KMnSnF7 (Cmcm)

The starting structure is that of RbCdZrF7 (Cmcm), with Cd replaced by Mn, Rb replaced by K, and Zr replaced by Sn.

Method
VASP relaxed the atoms and the lattice in PBE+U, with PBE PAW potentials (F, K_sv, Mn_pv, Sn_d), a 520 eV cutoff, Gaussian smearing of 0.05 eV, U = 3.9 eV on Mn d and 4×4×3 k-points along the computed cell's own vectors. r2SCAN was run once at that geometry, with no U, from the same starting spins. The spins are collinear and spin–orbit coupling is left out, so no moment has an orbital part. An atom's moment is the part within a sphere round it, so the atoms' moments needn't add up to the cell's. In a test, such moments on V to Ni lay typically 0.2 to 0.4 μB from measured ordered moments. In a test, a search of spin orders like the one below ended with antiparallel spins for three in four known antiferromagnets, and with parallel ones for seven in eight ferromagnets.

Computing times, on virtual CPUs of a shared Intel Xeon server
Method | k-points | Work | Runs | Total CPU time
PBE+U (VASP) | 4×4×3 | 1 cell of 20 atoms, relaxed | 4 | 95 min
r2SCAN (VASP) | 4×4×3 | 1 cell of 20 atoms, fixed geometry | 1 | 65 min
A total includes any relaxation, mostly from another method's geometry, and further runs for band edges, spin states, other properties or references, whose cells and meshes can differ.

The PBE+U formation energy is against the pure elements, each relaxed by the same method but with no U on Mn. It includes the fitted corrections of Wang et al. (2021) that the Materials Project uses: −0.462 eV for each F and −1.668 eV for each Mn. In a test on known compounds, such values lay typically 0.05 eV per atom from measured enthalpies, and over 0.18 in one case of ten. It doesn't show whether the crystal is stable against other compounds.

Structure
The crystal is orthorhombic (Cmcm). Its 20-atom cell in fractional coordinates:
a, b, c = 6.421, 6.421, 8.3 Å; α, β, γ = 90°, 90°, 117.14°
F 0.7985 0.2015 0.0082
F 0.1595 0.4436 0.25
F 0.5564 0.8405 0.25
F 0.533 0.8294 0.75
F 0.1706 0.467 0.75
F 0.7985 0.2015 0.4918
F 0.4436 0.1595 0.75
F 0.8294 0.533 0.25
F 0.467 0.1706 0.25
F 0.9932 0.0068 0.25
F 0.2015 0.7985 0.5082
F 0.2015 0.7985 0.9918
F 0.0068 0.9932 0.75
F 0.8405 0.5564 0.75
K 0.5 0.5 0.5
K 0.5 0.5 0
Mn 0.8096 0.1904 0.75
Mn 0.1904 0.8096 0.25
Sn 0.8064 0.1936 0.25
Sn 0.1936 0.8064 0.75

Spin moments in μB, in the same order of atoms:
PBE+U: 0.01 −0.01 −0.01 0.01 0.01 0.01 0.01 −0.01 −0.01 −0.01 −0.01 −0.01 0.01 0.01 0.00 0.00 4.68 −4.68 0.01 −0.01
r2SCAN: 0.01 −0.02 −0.02 0.02 0.02 0.01 0.02 −0.02 −0.02 −0.02 −0.01 −0.01 0.02 0.02 0.00 0.00 4.63 −4.63 0.01 −0.01

Results
Property | Method and value
Net spin moment of the 20-atom cell | PBE+U gives 0.00 μB, r2SCAN gives 0.00 μB
Formation energy | PBE+U gives −2.958 eV/atom
Volume | PBE+U gives 15.23 Å³ per atom

In PBE+U the state given has antiparallel spins that cancel, and a gap at the computed k-points. Its spins started with sizes of 5 μB on Mn. The crystal was first relaxed from a start with parallel spins, and one other pattern of signs was then tried at that geometry. That lay 2 meV per atom of Mn below the first state, so it was relaxed in its turn and is the one given. The first had parallel spins, with a net moment of 10.00 μB for this cell. So small a difference leaves the true order open. The relaxation kept the symmetry of the atoms and their starting spins. Any distortions of under 0.02 Å were then averaged out.